Relaxed structures: Sr2HfRuO6

Shear strain was applied to Sr2HfRuO6 between [110] and [001]. The strain is the decrease of the right angle between them, in hundredths of a radian. Only the atoms relaxed in the strained cells.

Sr2HfRuO6 (I4/m), +1.12% shear strain between [110] and [001], spin-polarized, relaxed in PBE (VASP) (doubtful: the cells may differ in a second way, such as a distortion that only some of them made, so their differences needn't come from the stated change):
{"group": "P-1", "cell": {"a": 5.685, "b": 5.685, "c": 5.686, "alpha": 60.38, "beta": 60.38, "gamma": 90.0}, "sites": [["Hf", "1a", 0, 0, 0], ["O", "2i", 0.2143, 0.2836, 0.0103], ["O", "2i", 0.2403, 0.2786, 0.4925], ["O", "2i", 0.306, 0.7977, 0.9641], ["Ru", "1e", 0.5, 0.5, 0], ["Sr", "2i", 0.2491, 0.7462, 0.5017]]}

Sr2HfRuO6 (I4/m), +2.25% shear strain between [110] and [001], spin-polarized, relaxed in PBE (VASP) (doubtful: the cells may differ in a second way, such as a distortion that only some of them made, so their differences needn't come from the stated change):
{"group": "P-1", "cell": {"a": 5.653, "b": 5.685, "c": 5.685, "alpha": 90.0, "beta": 60.57, "gamma": 60.57}, "sites": [["Hf", "1a", 0, 0, 0], ["O", "2i", 0.0127, 0.2137, 0.282], ["O", "2i", 0.0395, 0.6928, 0.201], ["O", "2i", 0.4926, 0.2399, 0.2811], ["Ru", "1g", 0, 0.5, 0.5], ["Sr", "2i", 0.4985, 0.7493, 0.254]]}

Sr2HfRuO6 (I4/m), +3.38% shear strain between [110] and [001], spin-polarized, relaxed in PBE (VASP) (doubtful: the cells may differ in a second way, such as a distortion that only some of them made, so their differences needn't come from the stated change):
{"group": "P-1", "cell": {"a": 5.621, "b": 5.686, "c": 5.686, "alpha": 89.99, "beta": 60.76, "gamma": 60.76}, "sites": [["Hf", "1a", 0, 0, 0], ["O", "2i", 0.0143, 0.2132, 0.281], ["O", "2i", 0.0416, 0.6921, 0.2002], ["O", "2i", 0.4927, 0.2397, 0.2825], ["Ru", "1g", 0, 0.5, 0.5], ["Sr", "2i", 0.4987, 0.7476, 0.2542]]}
